Relaxed structures: Hg2SSe

In Hg2SSe, every Hg atom was replaced by Zn or Cd. Each began in the structure of Hg2SSe, and the atoms and the lattice relaxed within its symmetry.

Hg2SSe (P63mc), relaxed in PBEsol (VASP):
{"group": "P6_3mc", "cell": {"a": 4.251, "c": 13.926}, "sites": [["Hg", "2a", 0, 0, 0.4947], ["Hg", "2b", "1/3", "2/3", 0.2557], ["S", "2b", "1/3", "2/3", 0.4388], ["Se", "2a", 0, 0, 0.1859]]}

Hg2SSe (P63mc), relaxed in r2SCAN (GPAW):
{"group": "P6_3mc", "cell": {"a": 4.293, "c": 14.06}, "sites": [["Hg", "2a", 0, 0, 0.4949], ["Hg", "2b", "1/3", "2/3", 0.2554], ["S", "2b", "1/3", "2/3", 0.4386], ["Se", "2a", 0, 0, 0.186]]}

Cd2SSe (P63mc), held on the lattice of Hg2SSe, relaxed in PBEsol (VASP):
{"group": "P6_3mc", "cell": {"a": 4.251, "c": 13.926}, "sites": [["Cd", "2a", 0, 0, 0.4948], ["Cd", "2b", "1/3", "2/3", 0.2554], ["S", "2b", "1/3", "2/3", 0.4386], ["Se", "2a", 0, 0, 0.1862]]}
